TaMoSe3Te (Pmm2)

The starting structure is that of MoSe2 (P6_3/mmc), with 1/4 of the Se replaced by Te and 1/2 of the Mo replaced by Ta in one ordered arrangement.

The geometry is from r2SCAN+rVV10 (our DFT code, 500 eV cutoff) under symmetry constraints. Single-point runs followed with the hybrid HSE06 (our DFT code). Values from rVV10 (our DFT code) follow a separate relaxation.

Computing times, on virtual CPUs of a shared AMD EPYC server
Method | k-points | One run
r2SCAN+rVV10 (our DFT code) | 8×2×5 | 86 s on 2 CPUs
r2SCAN+rVV10 (VASP) | 8×2×5 | not given
rVV10 (our DFT code) | 8×2×5 | 1.8 min on 1 CPU
r2SCAN (our DFT code) | 8×2×5 | 87 s on 1 CPU
OFR2 (VASP) | 8×2×5 | not given
HSE06 (our DFT code) | 8×2×5 | 2 min on 6 CPUs
HSEsol (our DFT code) | 5×1×3 | 80 s on 2 CPUs
PBEsol+DMFT (w2dynamics) | 10×6×4 | not given
One run is the wall time to compute the 12-atom cell from scratch, at fixed geometry with those k-points, plus any analysis of its bands, orbitals and charges, which differs between methods. DMFT's k-points and times are for primitive cells, which can have fewer atoms, and one run covers its bands and all the iterations of its loop.

HSE06 tends to make a metal's bands too wide and its moments too large, so a GGA is often nearer to measurement. The density of states is a broadened average over interpolated bands, and can be 20% or more from the value at the Fermi level itself.

The crystal is orthorhombic (Pmm2). Its primitive cell in POSCAR format:
TaMoSe3Te
1.0
-3.4357 0 0
0 13.3169 0
0 0 -5.9595
Se Mo Te Ta
6 2 2 2
Direct
0 0.6238 0.3343
0 0.3762 0.3343
0.5 0.6216 0.8278
0 0.1273 0.6741
0.5 0.3784 0.8278
0 0.8727 0.6741
0 0.5 0.6627
0.5 0 0.8163
0.5 0.1372 0.1618
0.5 0.8628 0.1618
0.5 0.5 0.1672
0 0 0.3579

At 0 K, rVV10 finds no imaginary vibration at the zone centre.

Formation energy (eV/atom): r2SCAN+rVV10 gives −0.685, rVV10 gives −0.520
Bulk modulus (GPa): rVV10 gives 43
Density of states within 0.4 eV of E_F (states/eV per atom): r2SCAN+rVV10 gives 0.57, rVV10 gives 0.65, HSE06 gives 0.43
Shear modulus (GPa): rVV10 gives 22